Relaxed structures: HfSiO4

In HfSiO4, every Si atom was replaced by Ti or Sn. Each began in the structure of HfSiO4, and the atoms and the lattice relaxed within its symmetry.

HfTiO4 (P-3m1), unstable to distortion according to a learned potential, relaxed in PBE (VASP):
{"group": "P-3m1", "cell": {"a": 6.121, "c": 10.131}, "sites": [["Hf", "2d", "1/3", "2/3", 0.0756], ["O", "2d", "1/3", "2/3", 0.2695], ["O", "3e", 0, 0.5, 0], ["O", "3f", 0, 0.5, 0.5], ["Ti", "2d", "1/3", "2/3", 0.4479]]}

HfSnO4 (P-3m1), unstable to distortion according to a learned potential, relaxed in PBE (VASP):
{"group": "P-3m1", "cell": {"a": 6.319, "c": 10.401}, "sites": [["Hf", "2d", "1/3", "2/3", 0.0648], ["O", "2d", "1/3", "2/3", 0.2513], ["O", "3e", 0, 0.5, 0], ["O", "3f", 0, 0.5, 0.5], ["Sn", "2d", "1/3", "2/3", 0.438]]}

HfTiO4 (P-3m1), held on the lattice of HfSiO4, relaxed in PBE (VASP):
{"group": "P-3m1", "cell": {"a": 5.552, "c": 10.188}, "sites": [["Hf", "2d", "1/3", "2/3", 0.0877], ["O", "2d", "1/3", "2/3", 0.271], ["O", "3e", 0, 0.5, 0], ["O", "3f", 0, 0.5, 0.5], ["Ti", "2d", "1/3", "2/3", 0.4395]]}
